Relaxed structures: CdTe

The crystal structure of CdTe was changed from zinc blende to wurtzite or rocksalt. The composition was held, and the atoms and the lattice relaxed within each structure's symmetry.

CdTe (F-43m), relaxed in RPBE (Quantum ESPRESSO):
{"group": "F-43m", "cell": {"a": 6.69}, "sites": [["Cd", "4a", 0, 0, 0], ["Te", "4c", 0.25, 0.25, 0.25]]}

CdTe (P63mc), relaxed in RPBE (Quantum ESPRESSO):
{"group": "P6_3mc", "cell": {"a": 4.725, "c": 7.747}, "sites": [["Cd", "2b", "1/3", "2/3", 0.0002], ["Te", "2b", "1/3", "2/3", 0.3748]]}

CdTe (P63mc), relaxed in LDA (CP2K):
{"group": "P6_3mc", "cell": {"a": 4.553, "c": 7.478}, "sites": [["Cd", "2b", "1/3", "2/3", 0.0005], ["Te", "2b", "1/3", "2/3", 0.3745]]}

CdTe (Fm-3m), unstable to distortion according to a learned potential, relaxed in PBEsol (VASP):
{"group": "Fm-3m", "cell": {"a": 6.005}, "sites": [["Cd", "4a", 0, 0, 0], ["Te", "4b", 0, 0, 0.5]]}

CdTe (Fm-3m), unstable to distortion according to a learned potential, relaxed in RPBE (Quantum ESPRESSO):
{"group": "Fm-3m", "cell": {"a": 6.183}, "sites": [["Cd", "4a", 0, 0, 0], ["Te", "4b", 0, 0, 0.5]]}
